Relaxed structures from a DFT study of Y on Zr's site in ZrO2 (Pca21)

They can include metastable forms and reference structures, such as a clean host or a free molecule. Learned potentials proposed many of the starting structures, and made any amorphous part.

A periodic cell (O64YZr31, charge -1), relaxed in r2SCAN:
96
Lattice="10.5722 0 0 5.2861 -10.1442 0 5.2861 0 -10.1948" pbc="T T T"
Y 10.705 -8.943 -10.176
Zr 16.021 -3.89 -10.193
Zr 13.366 -1.192 -10.189
O 14.636 -9.956 -8.918
O 19.855 -10.022 -8.863
O 11.993 -5.266 -8.925
O 17.282 -5.266 -8.912
O 9.345 -4.883 -8.924
O 14.646 -4.892 -8.917
O 6.734 -0.228 -8.869
O 11.971 -0.202 -8.923
O 16.576 -7.962 -8.364
O 8.663 -7.289 -8.4
O 13.941 -7.272 -8.379
O 5.988 -2.896 -8.357
O 11.281 -2.892 -8.367
O 8.644 -2.203 -8.367
O 13.928 -2.235 -8.371
O 11.325 -7.933 -8.23
Zr 18.341 -8.98 -7.662
Zr 15.7 -6.26 -7.657
Zr 7.763 -3.889 -7.655
Zr 13.052 -3.906 -7.651
Zr 10.401 -1.19 -7.661
Zr 13.051 -8.965 -7.634
Zr 10.404 -6.252 -7.644
Zr 5.122 -1.188 -7.641
O 14.439 -9.967 -6.365
O 6.504 -5.264 -6.367
O 11.788 -5.267 -6.362
O 9.141 -4.884 -6.367
O 14.436 -4.889 -6.372
O 11.793 -0.195 -6.382
O 9.148 -9.952 -6.346
O 6.499 -0.196 -6.343
O 7.229 -7.956 -5.827
O 12.537 -7.982 -5.759
O 9.87 -7.252 -5.806
O 15.156 -7.262 -5.828
O 7.221 -2.883 -5.822
O 12.51 -2.89 -5.814
O 4.576 -2.193 -5.814
O 9.867 -2.194 -5.823
Zr 10.737 -8.958 -5.095
Zr 16.026 -8.965 -5.111
Zr 8.093 -6.262 -5.096
Zr 13.381 -6.259 -5.097
Zr 5.451 -3.892 -5.105
Zr 10.733 -3.888 -5.099
Zr 8.094 -1.186 -5.096
Zr 13.377 -1.184 -5.098
O 9.361 -9.961 -3.814
O 14.648 -9.952 -3.826
O 11.998 -5.258 -3.819
O 6.723 -5.247 -3.827
O 9.359 -4.883 -3.82
O 14.639 -4.879 -3.828
O 6.718 -0.192 -3.808
O 11.994 -0.178 -3.847
O 11.273 -7.96 -3.257
O 5.993 -7.948 -3.287
O 8.649 -7.263 -3.283
O 13.918 -7.257 -3.281
O 5.99 -2.878 -3.277
O 11.274 -2.877 -3.272
O 3.345 -2.179 -3.263
O 8.641 -2.197 -3.285
Zr 7.764 -8.965 -2.553
Zr 13.055 -8.961 -2.552
Zr 10.412 -6.255 -2.555
Zr 5.118 -6.248 -2.552
Zr 7.767 -3.886 -2.556
Zr 13.046 -3.876 -2.553
Zr 5.129 -1.177 -2.545
Zr 10.415 -1.171 -2.543
O 14.377 -10.021 -1.307
O 9.162 -9.934 -1.268
O 11.796 -5.258 -1.275
O 6.502 -5.235 -1.281
O 9.147 -4.879 -1.277
O 3.858 -4.811 -1.282
O 1.284 -0.254 -1.315
O 6.488 -0.181 -1.266
O 7.278 -7.909 -0.787
O 4.538 -7.146 -0.782
O 12.518 -7.964 -0.717
O 9.898 -7.236 -0.716
O 1.938 -2.897 -0.701
O 7.213 -2.879 -0.732
O 4.582 -2.167 -0.713
O 9.868 -2.197 -0.718
Zr 10.729 -8.956 -0.006
Zr 8.095 -6.256 -0.012
Zr 13.388 -6.24 -0.027
Zr 5.439 -3.883 -0.01
Zr 2.795 -1.167 -0.011

A periodic cell (O64YZr31, charge +1), relaxed in r2SCAN:
96
Lattice="10.5722 0 0 5.2861 -10.1442 0 5.2861 0 -10.1948" pbc="T T T"
Zr 13.431 -6.105 -10.176
Zr 16.005 -3.827 -10.182
Zr 13.326 -1.195 -10.179
Zr 18.519 -6.187 -10.117
Y 10.643 -9.142 -10.033
O 14.644 -9.958 -8.925
O 11.971 -5.275 -8.921
O 17.25 -5.237 -8.883
O 9.315 -4.893 -8.918
O 14.634 -4.886 -8.909
O 11.949 -0.185 -8.924
O 19.804 -10.1 -8.789
O 6.747 -0.26 -8.849
O 8.748 -7.374 -8.56
O 16.612 -7.904 -8.429
O 13.931 -7.279 -8.422
O 11.269 -2.897 -8.391
O 13.918 -2.276 -8.369
O 8.648 -2.199 -8.373
O 5.983 -2.906 -8.324
O 11.318 -7.982 -8.171
Zr 18.33 -8.991 -7.659
Zr 10.396 -1.2 -7.656
Zr 13.057 -8.959 -7.613
Zr 10.406 -6.269 -7.643
Zr 15.672 -6.269 -7.626
Zr 7.779 -3.863 -7.621
Zr 13.024 -3.902 -7.62
Zr 5.111 -1.232 -7.582
O 14.44 -9.978 -6.367
O 6.496 -5.265 -6.372
O 9.137 -4.909 -6.366
O 14.416 -4.902 -6.362
O 11.792 -0.2 -6.387
O 9.135 -9.957 -6.319
O 11.773 -5.286 -6.338
O 6.501 -0.203 -6.33
O 7.209 -7.944 -5.896
O 9.841 -7.271 -5.831
O 15.134 -7.268 -5.837
O 7.217 -2.875 -5.812
O 12.485 -2.895 -5.815
O 4.55 -2.197 -5.795
O 9.852 -2.212 -5.825
O 12.545 -7.991 -5.725
Zr 10.731 -8.963 -5.102
Zr 16.015 -8.971 -5.131
Zr 8.089 -6.282 -5.111
Zr 13.366 -6.261 -5.063
Zr 5.448 -3.886 -5.129
Zr 10.724 -3.891 -5.078
Zr 8.091 -1.172 -5.087
Zr 13.36 -1.202 -5.097
O 6.717 -5.226 -3.861
O 11.977 -0.188 -3.859
O 9.336 -9.959 -3.806
O 14.645 -9.935 -3.824
O 12 -5.259 -3.784
O 9.343 -4.889 -3.815
O 14.631 -4.83 -3.828
O 6.696 -0.192 -3.806
O 6.06 -7.927 -3.387
O 11.276 -7.938 -3.265
O 8.633 -7.271 -3.283
O 5.996 -2.862 -3.299
O 8.656 -2.161 -3.268
O 13.999 -7.254 -3.227
O 11.286 -2.885 -3.239
O 3.324 -2.183 -3.247
Zr 5.225 -6.19 -2.689
Zr 7.759 -9.016 -2.632
Zr 13.047 -8.951 -2.576
Zr 10.389 -6.252 -2.559
Zr 7.769 -3.847 -2.574
Zr 5.118 -1.188 -2.553
Zr 13.054 -3.897 -2.519
Zr 10.41 -1.159 -2.541
O 14.351 -9.991 -1.285
O 9.117 -9.908 -1.255
O 3.876 -5.11 -1.26
O 6.547 -5.136 -1.333
O 9.168 -4.805 -1.265
O 1.299 -0.213 -1.312
O 6.454 -0.157 -1.264
O 11.734 -5.254 -1.239
O 6.917 -7.699 -0.831
O 5.47 -7.259 -0.849
O 9.736 -7.28 -0.753
O 4.55 -2.229 -0.758
O 12.566 -7.917 -0.747
O 1.967 -2.937 -0.672
O 7.207 -2.851 -0.737
O 9.896 -2.122 -0.681
Zr 10.715 -8.954 -0.007
Zr 5.433 -3.899 -0.006
Zr 2.804 -1.175 -0.008

A periodic cell (O128YZr63, charge -1), relaxed in r2SCAN:
192
Lattice="0 10.1442 10.1948 0 10.1442 -10.1948 -10.5722 10.1442 0" pbc="T T T"
O -1.295 10.263 -8.861
O -3.869 15.035 -8.91
O -6.502 15.401 -8.919
O -9.122 20.062 -8.867
O -1.91 13.002 -8.403
O -7.208 18.083 -8.365
Zr -2.803 11.313 -7.658
Zr -5.444 14.031 -7.655
Zr -8.091 16.402 -7.651
Zr -0.166 8.956 -7.641
O -4.071 15.029 -6.366
O -6.71 15.402 -6.37
O -1.424 10.339 -6.343
O -9.36 20.095 -6.342
O -0.713 7.952 -5.81
O -3.346 12.335 -5.821
O -5.989 13.025 -5.83
O -0.705 13.043 -5.793
O -8.635 17.405 -5.819
O -3.355 17.408 -5.824
O -5.997 18.098 -5.816
O -8.606 22.453 -5.748
Zr -2.48 8.963 -5.097
Zr -5.12 11.33 -5.105
Zr -7.764 14.032 -5.103
Zr -2.482 14.031 -5.096
Zr -10.407 16.397 -5.103
Zr -5.124 16.402 -5.101
Zr -7.774 19.107 -5.096
Zr -10.408 21.477 -5.096
O -1.226 5.266 -3.83
O -3.857 9.962 -3.819
O -6.497 10.327 -3.824
O -1.213 10.336 -3.808
O -9.135 15.041 -3.828
O -3.859 15.033 -3.819
O -6.499 15.409 -3.82
O -1.214 15.402 -3.817
O -9.147 20.101 -3.805
O -3.861 20.098 -3.818
O -6.504 20.48 -3.815
O -9.145 25.178 -3.81
O -1.938 7.969 -3.262
O -4.572 12.336 -3.277
O -7.201 13.023 -3.297
O -1.94 13.034 -3.261
O -9.87 17.411 -3.275
O -4.581 17.409 -3.272
O -7.226 18.105 -3.268
O -1.93 18.084 -3.292
O -9.872 22.476 -3.251
O -7.225 23.183 -3.253
Zr -0.174 3.897 -2.555
Zr -2.814 6.269 -2.562
Zr -8.093 11.326 -2.554
Zr -5.446 14.032 -2.553
Zr -8.096 16.401 -2.553
Zr -2.803 16.402 -2.555
Zr -8.094 21.477 -2.55
Zr -5.448 8.968 -2.549
Zr -0.158 8.966 -2.546
Zr -2.801 11.33 -2.55
Zr -0.162 14.036 -2.547
Zr -5.452 19.106 -2.549
O -1.436 5.344 -1.28
O -4.063 9.961 -1.272
O -1.425 10.341 -1.266
O -6.685 10.352 -1.27
O -4.065 15.03 -1.273
O -9.359 15.059 -1.282
O -6.711 15.411 -1.275
O -1.427 15.405 -1.271
O -9.358 20.11 -1.267
O -4.098 20.107 -1.267
O -1.487 20.41 -1.308
O -6.723 20.477 -1.268
O -9.357 25.17 -1.267
O -0.76 3.004 -0.789
O -8.582 12.386 -0.792
O -3.364 7.279 -0.727
O -6 7.958 -0.731
O -0.701 7.981 -0.706
O -3.343 12.33 -0.72
O -5.959 13.05 -0.716
O -0.706 13.031 -0.719
O -8.644 17.419 -0.728
O -3.358 17.399 -0.731
O -5.998 18.098 -0.719
O -0.703 18.091 -0.717
O -8.635 22.479 -0.715
O -3.357 22.478 -0.726
O -5.994 23.176 -0.723
O -8.623 27.522 -0.693
Zr -2.475 3.909 -0.026
Zr -5.128 6.266 -0.003
Zr -7.776 8.975 -0.008
Zr -2.482 8.966 -0.004
Y -10.442 11.348 0.017
Zr -5.126 11.333 -0.004
Zr -7.765 14.035 -0.012
Zr -2.48 14.031 -0.006
Zr -10.418 16.404 -0.01
Zr -5.127 16.396 -0.005
Zr -7.773 19.107 -0.005
Zr -2.494 19.095 0.005
Zr -10.413 21.475 -0.004
Zr -5.13 21.476 -0.004
Zr -7.767 24.18 -0.004
Zr -10.41 26.546 0.006
O -1.23 5.267 1.274
O -3.861 9.958 1.279
O -6.498 10.328 1.278
O -1.217 10.335 1.28
O -9.152 15.029 1.274
O -3.864 15.022 1.275
O -6.503 15.414 1.284
O -1.217 15.386 1.275
O -9.151 20.1 1.275
O -3.891 20.088 1.277
O -6.514 20.479 1.279
O -9.143 25.165 1.282
O -4.576 7.265 1.823
O -1.939 7.958 1.826
O -4.576 12.331 1.832
O -7.209 13.021 1.816
O -1.937 13.022 1.825
O -9.867 17.404 1.829
O -4.582 17.403 1.825
O -1.93 18.049 1.821
O -7.228 18.101 1.827
O -9.865 22.475 1.825
O -4.572 22.476 1.825
O -7.217 23.169 1.821
O -9.87 27.533 1.842
O -9.824 12.356 1.975
Zr -2.807 6.256 2.543
Zr -5.454 8.96 2.543
Zr -0.163 8.96 2.54
Zr -2.806 11.326 2.545
Zr -5.455 14.029 2.54
Zr -0.161 14.03 2.544
Zr -8.095 16.397 2.543
Zr -2.808 16.387 2.546
Zr -5.455 19.102 2.542
Zr -8.092 21.473 2.541
Zr -0.169 3.897 2.558
Zr -8.094 11.325 2.564
O -1.433 5.264 3.832
O -4.071 9.954 3.828
O -6.707 10.324 3.836
O -1.428 10.327 3.824
O -9.352 15.03 3.836
O -4.076 15.024 3.828
O -6.716 15.402 3.828
O -1.426 15.401 3.822
O -9.357 20.103 3.814
O -4.069 20.097 3.826
O -6.713 20.477 3.826
O -9.358 25.171 3.826
O -0.707 7.953 4.368
O -3.354 12.33 4.371
O -5.994 13.026 4.374
O -0.712 13.026 4.364
O -8.638 17.407 4.375
O -3.351 17.402 4.38
O -5.997 18.097 4.371
O -8.637 22.482 4.363
Zr -2.478 8.958 5.095
Zr -5.125 11.326 5.094
Zr -7.766 14.033 5.107
Zr -2.484 14.029 5.09
Zr -10.411 16.405 5.101
Zr -5.129 16.4 5.09
Zr -7.77 19.108 5.092
Zr -10.411 21.473 5.089
O -9.152 20.113 6.346
O -1.214 10.332 6.367
O -3.866 15.03 6.373
O -6.503 15.408 6.378
O -4.59 12.334 6.92
O -1.946 13.023 6.896
O -9.863 17.406 6.93
O -4.586 17.415 6.914
O -7.227 18.105 6.924
O -9.866 22.485 6.91
Zr -2.809 11.325 7.642
Zr -5.448 14.035 7.643
Zr -0.157 8.97 7.651
Zr -8.091 16.409 7.656
O -4.07 15.039 8.922
O -6.708 15.405 8.926
O -9.282 20.03 8.879

A periodic cell (O128YZr63, charge +1), relaxed in r2SCAN:
192
Lattice="0 10.1442 10.1948 0 10.1442 -10.1948 -10.5722 10.1442 0" pbc="T T T"
O -3.881 15.063 -8.881
O -6.496 15.401 -8.911
O -1.331 10.183 -8.784
O -9.113 20.035 -8.844
O -1.812 12.921 -8.551
O -7.194 18.075 -8.394
Zr -8.081 16.399 -7.659
Zr -0.165 8.898 -7.579
Zr -2.801 11.303 -7.641
Zr -5.457 14.038 -7.638
O -4.077 15.044 -6.36
O -6.714 15.401 -6.363
O -1.437 10.335 -6.309
O -9.36 20.102 -6.331
O -3.362 12.354 -5.855
O -0.727 7.955 -5.788
O -5.994 13.024 -5.837
O -0.731 13.031 -5.828
O -8.639 17.427 -5.839
O -3.35 17.415 -5.804
O -6.001 18.101 -5.82
O -8.605 22.462 -5.738
Zr -2.498 8.96 -5.07
Zr -5.118 11.335 -5.109
Zr -7.76 14.014 -5.122
Zr -2.493 14.037 -5.093
Zr -10.391 16.412 -5.134
Zr -5.133 16.412 -5.094
Zr -7.77 19.127 -5.094
Zr -10.416 21.479 -5.091
O -9.125 15.064 -3.862
O -1.21 5.318 -3.829
O -3.873 9.973 -3.815
O -6.52 10.34 -3.833
O -1.22 10.336 -3.792
O -3.873 15.033 -3.816
O -6.509 15.408 -3.816
O -1.225 15.401 -3.82
O -9.148 20.112 -3.804
O -3.854 20.104 -3.819
O -6.495 20.507 -3.818
O -9.147 25.185 -3.813
O -4.58 12.345 -3.288
O -7.216 13.02 -3.296
O -1.947 13.028 -3.273
O -9.846 17.428 -3.301
O -4.584 17.415 -3.262
O -7.21 18.149 -3.265
O -1.927 18.091 -3.279
O -9.874 22.489 -3.256
O -1.949 7.961 -3.245
O -7.211 23.194 -3.245
Zr -0.05 3.96 -2.696
Zr -5.45 8.966 -2.562
Zr -0.161 8.965 -2.553
Zr -8.1 11.277 -2.644
Zr -5.459 14.034 -2.562
Zr -2.809 16.397 -2.567
Zr -8.073 16.457 -2.566
Zr -8.095 21.487 -2.555
Zr -2.788 6.25 -2.521
Zr -2.809 11.336 -2.538
Zr -0.167 14.039 -2.546
Zr -5.437 19.134 -2.549
O -1.399 5.038 -1.264
O -4.085 9.957 -1.266
O -1.44 10.323 -1.255
O -6.729 10.394 -1.272
O -4.074 15.014 -1.266
O -9.298 15.17 -1.336
O -1.432 15.415 -1.269
O -6.666 15.471 -1.272
O -9.368 20.115 -1.269
O -4.078 20.14 -1.266
O -1.484 20.42 -1.279
O -6.713 20.502 -1.274
O -9.364 25.175 -1.269
O -0.735 7.901 -0.755
O -8.946 12.614 -0.838
O -6.138 13.006 -0.751
O -10.381 13.053 -0.846
O -3.332 7.234 -0.694
O -5.991 7.988 -0.739
O -3.405 12.353 -0.731
O -0.734 13.02 -0.734
O -3.349 17.397 -0.741
O -8.631 17.456 -0.717
O -5.976 18.135 -0.708
O -0.691 18.118 -0.693
O -8.633 22.486 -0.717
O -3.21 22.512 -0.745
O -5.951 23.187 -0.716
O -8.633 27.542 -0.703
Zr -5.159 6.3 0.009
Zr -7.773 8.975 -0.011
Zr -2.494 8.966 0
Zr -5.144 11.334 0
Zr -2.487 14.038 -0.004
Zr -7.706 14.194 0.021
Zr -10.404 16.402 -0.005
Zr -5.099 16.431 -0.012
Zr -7.761 19.134 -0.009
Zr -2.508 19.074 0.021
Zr -10.416 21.479 -0.006
Zr -5.108 21.484 -0.004
Zr -7.762 24.181 -0.007
Zr -10.416 26.54 0.007
Zr -2.603 3.964 0.081
Y -10.5 11.164 0.163
O -1.248 5.265 1.278
O -3.868 9.969 1.272
O -6.507 10.335 1.28
O -1.218 10.328 1.273
O -9.158 15.039 1.275
O -3.877 15.023 1.285
O -6.514 15.445 1.28
O -1.216 15.372 1.273
O -9.147 20.105 1.268
O -3.888 20.104 1.284
O -6.488 20.503 1.27
O -9.136 25.164 1.271
O -4.57 7.283 1.83
O -1.935 7.973 1.826
O -4.587 12.339 1.827
O -7.217 13.041 1.779
O -1.938 13.016 1.819
O -9.871 17.405 1.818
O -4.576 17.412 1.819
O -1.927 18.005 1.821
O -7.232 18.127 1.848
O -9.863 22.474 1.819
O -4.505 22.535 1.778
O -7.201 23.169 1.818
O -9.873 27.511 1.858
O -9.815 12.33 2.006
Zr -5.457 8.97 2.55
Zr -0.158 8.968 2.537
Zr -2.807 11.329 2.542
Zr -0.156 14.028 2.539
Zr -5.449 19.107 2.538
Zr -8.085 21.471 2.526
Zr -0.157 3.889 2.56
Zr -2.798 6.3 2.578
Zr -8.082 11.348 2.587
Zr -5.454 14.032 2.557
Zr -8.099 16.426 2.568
Zr -2.812 16.37 2.559
O -1.434 5.252 3.829
O -4.063 9.961 3.827
O -6.701 10.33 3.839
O -1.419 10.335 3.82
O -9.356 15.033 3.834
O -6.712 15.408 3.828
O -1.423 15.395 3.829
O -9.343 20.093 3.805
O -4.067 20.106 3.828
O -6.702 20.479 3.818
O -9.347 25.169 3.814
O -4.073 15.013 3.854
O -8.629 22.475 4.33
O -0.71 7.948 4.359
O -3.335 12.336 4.383
O -5.996 13.022 4.364
O -0.702 13.04 4.376
O -8.645 17.404 4.378
O -3.353 17.405 4.382
O -5.989 18.098 4.378
Zr -2.469 8.97 5.099
Zr -5.114 11.332 5.095
Zr -7.763 14.043 5.114
Zr -2.473 14.029 5.112
Zr -10.42 16.401 5.106
Zr -5.113 16.403 5.106
Zr -7.757 19.098 5.068
Zr -10.407 21.469 5.057
O -9.15 20.096 6.332
O -1.2 10.336 6.373
O -3.836 15.036 6.407
O -6.493 15.414 6.383
O -9.8 22.503 6.813
O -4.545 12.357 6.918
O -1.844 13.028 6.944
O -9.869 17.411 6.932
O -4.558 17.412 6.941
O -7.219 18.109 6.919
Zr -2.78 11.333 7.623
Zr -5.442 14.043 7.647
Zr -0.16 8.964 7.661
Zr -8.098 16.411 7.652
O -6.72 15.418 8.932
O -9.278 20.094 8.878
O -4.101 15.061 8.955

A periodic cell (O64YZr31, charge +1), relaxed in r2SCAN:
96
Lattice="10.5722 0 0 5.2861 -10.1442 0 5.2861 0 -10.1948" pbc="T T T"
Zr 13.307 -1.237 -10.183
Zr 13.48 -6.088 -10.07
O 12.317 -7.887 -9.75
O 19.799 -10.041 -8.868
O 14.622 -9.925 -8.942
O 17.297 -5.252 -8.909
O 11.972 -5.22 -8.875
O 9.333 -4.84 -8.925
O 14.653 -4.845 -8.912
O 6.671 -0.25 -8.902
O 11.944 -0.183 -8.947
O 11.446 -7.834 -8.53
O 16.606 -7.934 -8.396
O 8.742 -7.31 -8.438
O 5.988 -2.904 -8.36
O 11.283 -2.862 -8.404
O 8.626 -2.158 -8.368
O 13.909 -2.223 -8.353
O 13.997 -7.155 -8.165
Zr 13.123 -8.984 -7.696
Zr 18.331 -8.974 -7.666
Zr 7.752 -3.848 -7.653
Zr 5.129 -1.191 -7.659
Zr 10.408 -1.186 -7.678
Zr 15.757 -6.249 -7.608
Zr 10.358 -6.119 -7.635
Zr 13.048 -3.87 -7.601
O 9.176 -9.948 -6.376
O 14.459 -9.932 -6.384
O 9.154 -4.872 -6.373
O 14.456 -4.867 -6.359
O 6.531 -0.165 -6.398
O 11.805 -0.189 -6.412
O 6.543 -5.251 -6.342
O 11.772 -5.242 -6.346
O 12.5 -7.949 -5.874
O 9.87 -7.274 -5.91
O 7.242 -7.978 -5.804
O 7.219 -2.871 -5.819
O 12.499 -2.894 -5.805
O 4.596 -2.195 -5.823
O 9.876 -2.186 -5.843
O 15.222 -7.228 -5.74
Zr 13.406 -1.206 -5.16
Zr 10.759 -8.956 -5.143
Zr 16.022 -8.972 -5.106
Zr 8.098 -6.278 -5.098
Zr 13.387 -6.268 -5.127
Zr 5.454 -3.899 -5.092
Zr 10.725 -3.875 -5.068
Zr 8.106 -1.183 -5.119
O 9.362 -9.988 -3.863
O 11.995 -0.238 -3.904
O 14.658 -9.976 -3.836
O 6.72 -5.277 -3.821
O 12.002 -5.279 -3.818
O 9.365 -4.941 -3.823
O 14.631 -4.884 -3.826
O 6.713 -0.204 -3.84
O 11.256 -7.964 -3.302
O 8.641 -7.301 -3.284
O 13.925 -7.294 -3.33
O 11.27 -2.908 -3.25
O 3.345 -2.185 -3.287
O 8.66 -2.244 -3.318
O 6.045 -8.006 -3.173
O 5.997 -2.913 -3.247
Zr 7.826 -9.094 -2.722
Zr 13.023 -8.968 -2.586
Zr 5.108 -6.273 -2.576
Zr 7.779 -3.926 -2.571
Zr 13.064 -3.894 -2.576
Zr 5.129 -1.216 -2.558
Zr 10.398 -1.208 -2.557
Zr 10.41 -6.272 -2.545
O 14.285 -10.087 -1.351
O 1.296 -0.127 -1.371
O 9.123 -9.917 -1.297
O 11.807 -5.277 -1.268
O 3.887 -4.825 -1.283
O 9.216 -4.828 -1.275
O 6.447 -0.192 -1.281
O 6.572 -5.359 -1.247
O 12.439 -7.927 -0.772
O 4.498 -7.19 -0.836
O 9.665 -7.31 -0.721
O 1.94 -2.865 -0.738
O 7.225 -2.939 -0.748
O 4.582 -2.163 -0.713
O 9.894 -2.141 -0.683
Y 5.228 -9.06 -0.075
Zr 10.733 -8.962 -0.028
Zr 13.39 -6.243 -0.033
Zr 5.45 -3.887 -0.038
Zr 10.78 -3.858 -0.019
Zr 2.777 -1.153 -0.02

A periodic cell (O64YZr31, charge +1), relaxed in r2SCAN:
96
Lattice="10.5722 0 0 5.2861 -10.1442 0 5.2861 0 -10.1948" pbc="T T T"
Y 10.723 -8.911 -10.152
Zr 15.982 -3.847 -10.175
Zr 10.772 -3.888 -10.133
Zr 18.355 -6.401 -9.931
O 19.86 -10.004 -8.868
O 14.659 -9.94 -8.922
O 12.014 -5.249 -8.909
O 9.295 -4.862 -8.878
O 14.64 -4.871 -8.88
O 6.727 -0.162 -8.907
O 11.964 -0.161 -8.92
O 17.211 -5.158 -8.831
O 16.755 -7.753 -8.587
O 8.75 -7.349 -8.382
O 14.008 -7.288 -8.406
O 11.288 -2.88 -8.361
O 6.015 -2.817 -8.387
O 8.652 -2.158 -8.376
O 13.925 -2.213 -8.381
O 11.375 -7.868 -8.274
Zr 18.35 -9.011 -7.637
Zr 13.058 -8.941 -7.637
Zr 10.425 -6.21 -7.632
Zr 15.683 -6.227 -7.614
Zr 13.072 -3.876 -7.619
Zr 7.78 -3.829 -7.62
Zr 5.123 -1.162 -7.643
Zr 10.404 -1.173 -7.65
O 14.453 -9.951 -6.373
O 6.507 -0.169 -6.363
O 11.798 -0.181 -6.383
O 9.148 -9.939 -6.336
O 11.794 -5.251 -6.343
O 6.507 -5.231 -6.346
O 9.153 -4.864 -6.342
O 14.431 -4.882 -6.323
O 7.198 -7.923 -5.892
O 12.546 -7.965 -5.763
O 15.16 -7.258 -5.831
O 9.876 -7.241 -5.821
O 7.215 -2.851 -5.818
O 12.502 -2.873 -5.805
O 4.57 -2.183 -5.834
O 9.861 -2.192 -5.835
Zr 16.029 -8.968 -5.119
Zr 10.733 -8.947 -5.098
Zr 8.116 -6.264 -5.116
Zr 13.376 -6.262 -5.061
Zr 5.453 -3.855 -5.103
Zr 10.727 -3.884 -5.098
Zr 8.099 -1.167 -5.099
Zr 13.38 -1.181 -5.09
O 9.371 -9.964 -3.804
O 14.648 -9.944 -3.84
O 11.999 -5.252 -3.79
O 6.74 -5.242 -3.84
O 9.363 -4.869 -3.798
O 6.709 -0.192 -3.828
O 11.999 -0.173 -3.841
O 14.652 -4.83 -3.745
O 6.02 -7.966 -3.316
O 11.302 -7.933 -3.287
O 8.655 -7.272 -3.317
O 14.002 -7.267 -3.283
O 6.023 -2.869 -3.294
O 11.306 -2.873 -3.256
O 3.344 -2.194 -3.282
O 8.663 -2.175 -3.279
Zr 5.249 -6.226 -2.705
Zr 7.791 -8.972 -2.554
Zr 13.057 -8.96 -2.61
Zr 12.966 -3.839 -2.55
Zr 5.127 -1.204 -2.56
Zr 10.407 -6.252 -2.548
Zr 7.786 -3.857 -2.536
Zr 10.41 -1.132 -2.544
O 9.158 -9.984 -1.256
O 14.411 -9.939 -1.311
O 6.496 -5.194 -1.307
O 1.289 -0.236 -1.302
O 6.487 -0.212 -1.276
O 11.757 -5.256 -1.219
O 9.138 -4.874 -1.246
O 3.945 -5.33 -1.122
O 7.186 -7.833 -0.85
O 12.536 -7.996 -0.796
O 9.859 -7.282 -0.765
O 4.515 -2.33 -0.801
O 4.451 -6.692 -0.7
O 1.957 -2.936 -0.71
O 7.223 -2.862 -0.704
O 9.871 -2.156 -0.735
Zr 10.726 -8.983 -0.04
Zr 8.106 -6.251 -0.003
Zr 2.784 -1.179 -0.004
Zr 8.091 -1.158 -0.007

A periodic cell (O64YZr31, charge +1), relaxed in HSE06:
96
Lattice="10.5722 0 0 5.2861 -10.1442 0 5.2861 0 -10.1948" pbc="T T T"
Zr 16 -8.95 -10.19
Zr 13.439 -6.113 -10.157
Zr 10.719 -3.894 -10.187
Zr 16.008 -3.826 -10.174
Zr 13.326 -1.199 -10.165
Zr 18.521 -6.185 -10.112
Y 10.647 -9.132 -10.025
O 14.655 -9.969 -8.922
O 11.986 -5.256 -8.916
O 17.269 -5.226 -8.879
O 9.327 -4.904 -8.912
O 14.646 -4.905 -8.91
O 11.959 -0.172 -8.92
O 19.812 -10.118 -8.777
O 6.756 -0.247 -8.845
O 8.76 -7.387 -8.582
O 16.623 -7.889 -8.445
O 13.945 -7.289 -8.428
O 11.276 -2.879 -8.401
O 13.921 -2.297 -8.378
O 8.656 -2.211 -8.388
O 5.991 -2.888 -8.341
O 11.34 -7.958 -8.187
Zr 18.332 -8.993 -7.655
Zr 13.052 -8.95 -7.603
Zr 10.404 -6.273 -7.632
Zr 15.676 -6.274 -7.614
Zr 7.776 -3.855 -7.61
Zr 13.021 -3.895 -7.607
Zr 5.104 -1.241 -7.569
Zr 10.391 -1.201 -7.647
O 14.426 -9.987 -6.36
O 6.477 -5.246 -6.363
O 9.113 -4.922 -6.359
O 14.401 -4.917 -6.36
O 11.776 -0.185 -6.388
O 9.12 -9.973 -6.308
O 11.754 -5.27 -6.335
O 6.479 -0.185 -6.326
O 7.202 -7.928 -5.92
O 15.123 -7.284 -5.854
O 9.829 -7.288 -5.849
O 7.201 -2.856 -5.829
O 12.473 -2.881 -5.825
O 4.536 -2.215 -5.811
O 9.84 -2.225 -5.836
O 12.529 -7.975 -5.736
Zr 10.73 -8.958 -5.088
Zr 16.017 -8.966 -5.123
Zr 8.09 -6.291 -5.101
Zr 13.366 -6.267 -5.057
Zr 5.449 -3.88 -5.116
Zr 10.722 -3.887 -5.067
Zr 8.089 -1.172 -5.079
Zr 13.36 -1.208 -5.087
O 11.993 -0.176 -3.857
O 9.344 -9.972 -3.794
O 14.658 -9.951 -3.817
O 6.721 -5.223 -3.847
O 12.014 -5.248 -3.782
O 9.357 -4.905 -3.806
O 14.647 -4.848 -3.829
O 6.71 -0.175 -3.799
O 6.075 -7.913 -3.413
O 11.29 -7.923 -3.276
O 8.649 -7.293 -3.302
O 11.293 -2.875 -3.252
O 6.006 -2.849 -3.308
O 3.337 -2.2 -3.263
O 8.661 -2.181 -3.286
O 14.013 -7.269 -3.243
Zr 5.227 -6.188 -2.689
Zr 7.761 -9.021 -2.632
Zr 13.048 -8.948 -2.561
Zr 7.764 -3.845 -2.554
Zr 10.39 -6.259 -2.545
Zr 13.05 -3.893 -2.514
Zr 5.118 -1.191 -2.539
Zr 10.404 -1.169 -2.533
O 14.345 -10.001 -1.274
O 9.108 -9.921 -1.251
O 3.857 -5.114 -1.264
O 6.524 -5.118 -1.327
O 9.152 -4.824 -1.252
O 1.288 -0.214 -1.319
O 6.439 -0.138 -1.261
O 11.727 -5.239 -1.234
O 5.508 -7.268 -0.871
O 12.566 -7.9 -0.762
O 6.914 -7.684 -0.849
O 9.738 -7.287 -0.763
O 4.543 -2.242 -0.769
O 1.95 -2.921 -0.69
O 7.196 -2.832 -0.747
O 9.88 -2.146 -0.699
Zr 2.804 -1.177 -0.002
